Crystal record: ScRhAgAu (Pmmm)

ScRhAgAu was built from ScRhPtAu (Pmmm) by replacing Pt by Ag.

How was it computed?
r2SCAN: meta-GGA DFT (our DFT code), gave the structure
PBEsol: plane-wave DFT (our DFT code), relaxed for itself

Computing times, on virtual CPUs of a shared AMD EPYC server
Method | k-points | One run
r2SCAN (our DFT code) | 10×10×10 | 68 s on 1 CPU
PBEsol (our DFT code) | 10×10×10 | 39 s on 1 CPU
r2SCAN-L (VASP) | 10×10×10 | not given
r2SCAN+SOC (our DFT code) | 10×10×10 | 86 s on 2 CPUs
HSE06 (our DFT code) | 8×8×8 | 1.8 min on 4 CPUs
HSEsol (our DFT code) | 8×8×8 | 88 s on 4 CPUs
PBEsol+DMFT (w2dynamics) | 10×10×10 | not given
One run is the wall time to compute the 4-atom cell from scratch, at fixed geometry with those k-points, plus any analysis of its bands, orbitals and charges, which differs between methods. DMFT's k-points and times are for primitive cells, which can have fewer atoms, and one run covers its bands and all the iterations of its loop.

The plasma energy is the unscreened one, from the bands' slopes on the Fermi surface, which was sampled on a fine grid of its own, and not on the k-mesh. It is not the plasmon's energy, which is shifted by transitions between bands. Among metals that have been measured, Drude fits to optical data mostly come within 10% of such values for simple and noble metals. They are up to about 40% lower for transition metals and their compounds, and lower still for strongly correlated ones. The mean over directions is a root mean square. Spin-orbit coupling can matter with Au: in tests on metals with 5d elements, it lowered the plasma energy by 5% typically and 17% at most. The resistivity is only the part that phonons cause in a perfect, ordered crystal, by the Boltzmann equation with harmonic phonons and no thermal expansion. In tests, half of 74 compounds measured 1.1 to 2 times r2SCAN's value, or 1.2 to 2.1 times PBEsol's, in part from their defects. A quarter measured more, carbides often several times as much, and a few about a third less than was computed. Spin-orbit coupling is left out, and can matter with Au: in tests with Ta, W, Re, Ir and Pt, leaving it out put the resistivity 4 to 36% low. The mean over directions is the inverse of the mean conductivity, and is near a polycrystal's value.

Where are the atoms?
Orthorhombic, Pmmm (No. 47), with a = 3.871 Å, b = 3.984 Å, c = 4.289 Å
Sc 1a (0, 0, 0)
Rh 1f (1/2, 1/2, 0)
Ag 1g (0, 1/2, 1/2)
Au 1d (1/2, 0, 1/2)

What does the calculation predict?
Property | r2SCAN | PBEsol
Formation energy (eV/atom) | −0.601 | −0.588
Volume per atom (Å³) | 16.54 | 16.13
Resistivity from phonons at 300 K (mean over directions), in μΩ cm | 8.9 | 9.0
Drude plasma energy (mean over directions), in eV | 3.23 | 3.07

It has no band gap in r2SCAN. It has none in HSE06 or HSEsol either. Dynamical mean-field theory (PBEsol+DMFT in w2dynamics; U = 4.5 eV and J = 0.67 eV on Rh d) describes the paramagnet at 600 K. Such results depend on U and J. The paramagnet is a Fermi liquid. It has a mass enhancement of 1.0 and no large unscreened d moment.

What is known of its stability?
At 0 K, r2SCAN finds no imaginary vibration in a supercell of 108 atoms.